Computed properties of Hf3STe5 (R3)

Hf3STe5 was derived from Hf3SSe5 (R3; itself made from HfSe2 by substitution) by replacing Se by Te.

How was it computed?
The geometry is from r2SCAN+D3(BJ) (our DFT code, 500 eV cutoff) under symmetry constraints. Single-point runs followed with r2SCAN+D3(BJ)+SOC (our DFT code) and optB88-vdW (VASP). Values from rVV10 (our DFT code) follow a separate relaxation.

Computing times, on virtual CPUs of a shared AMD EPYC server
Method | k-points | One run
r2SCAN+D3(BJ) (our DFT code) | 6×6×6 | 2.2 min on 1 CPU
r2SCAN+D3(BJ) (GPAW) | 6×6×6 | not given
rVV10 (our DFT code) | 6×6×6 | 1.8 min on 1 CPU
optB88-vdW (VASP) | 6×6×6 | not given
r2SCAN+D3(BJ)+SOC (our DFT code) | 6×6×6 | 2.5 min on 4 CPUs
One run is the wall time to compute the 9-atom cell from scratch, at fixed geometry with those k-points, plus any analysis of its bands, orbitals and charges, which differs between methods.

The formation energy's elemental references include the S8 molecule. The density of states is a broadened average over interpolated bands, and can be 20% or more from the value at the Fermi level itself.

What does the calculation predict?
Property | Method and value
Formation energy (eV/atom) | r2SCAN+D3(BJ) gives −1.126, rVV10 gives −0.905
Volume per atom (Å³) | r2SCAN+D3(BJ) gives 29.82, rVV10 gives 30.35
Density of states within 0.4 eV of E_F (states/eV per atom) | r2SCAN+D3(BJ) gives 0.16, rVV10 gives 0.25, r2SCAN+D3(BJ)+SOC gives 0.20, optB88-vdW gives 0.24

It has no band gap in r2SCAN+D3(BJ), and the states at the Fermi level are mainly Hf d and Te p. M11-L in the program VASP has no result, as it failed a test of convergence.

Where are the atoms?
The crystal is trigonal, R3 (No. 146, hexagonal axes), with a = 6.787 Å, c = 20.183 Å. Its sites are S 3a (0, 0, 0.9331); Te 9b (0.3411, 0.0014, 0.0852), 3a (0, 0, 0.5775), 3a (0, 0, 0.2437); Hf 9b (0.3442, 0.3326, 0.3300).